Crystal record: CdBiSeS (R3m)

This crystal was modelled from CaYSeS (R3m) by replacing Y by Bi, then replacing Ca by Cd.

How was it computed?
We optimised the atoms and lattice with plane-wave r2SCAN in VASP, keeping the symmetry. We then ran the hybrid HSE06 (VASP) on the result. For comparison we relaxed it with PBEsol (VASP) and the machine-learned potential PET-OMat-S.

Computing times, on virtual CPUs of a shared Intel Xeon server
Method | k-points | One run
r2SCAN (VASP) | 9×9×9 | 2.9 min on 1 CPU
PBEsol (VASP) | 9×9×9 | 65 s on 1 CPU
TPSS (VASP) | 9×9×9 | 4.6 min on 1 CPU
mBEEF (VASP) | 9×9×9 | 3 min on 2 CPUs
HSE06 (VASP) | 8×8×8 | 11 min on 16 CPUs
PET-OMat-S | n/a | under 1 s on 1 CPU
One run is the wall time to compute the 4-atom cell from scratch, at fixed geometry with those k-points, plus any analysis of its bands, orbitals and charges, which differs between methods. HSE06 (VASP) takes its exact exchange from every second k-point along each axis.

The formation energy's elemental references include the S8 molecule. The Fermi velocity is from interpolated bands, which at times puts it 10 to 20% too low. HSE06 tends to make a metal's bands too wide and its moments too large, so a GGA is often nearer to measurement. The density of states is a broadened average over interpolated bands, and can be 20% or more from the value at the Fermi level itself.

Where are the atoms?
The crystal is trigonal (R3m). Its primitive cell in POSCAR format:
CdBiSeS
1.0
2.0865 3.614 0
-2.0865 3.614 0
0 -2.4093 6.6184
S Cd Se Bi
1 1 1 1
Direct
0.2579 0.2579 0.7738
0.9996 0.9996 0.9988
0.7536 0.7536 0.2607
0.5076 0.5076 0.5228

What does the calculation predict?
Property | r2SCAN | HSE06 | PBEsol | PET-OMat-S
Formation energy (eV/atom) | −0.343 | n/a | −0.302 | −0.306
Volume per atom (Å³) | 24.95 | n/a | 24.11 | 25.55
Bulk modulus (GPa) | n/a | n/a | n/a | 50
Density of states at E_F (states/eV per atom) | 0.55 | 0.49 | 0.55 | n/a
Mean Fermi velocity (10⁵ m/s) | 6.1 | 6.8 | 6.0 | n/a

It has no band gap in r2SCAN, and the states at the Fermi level are mainly Bi p and Cd s. It has none in HSE06 either.

What is known of its stability?
At 0 K, PET-OMat-S finds no imaginary vibration in a supercell of 16 atoms.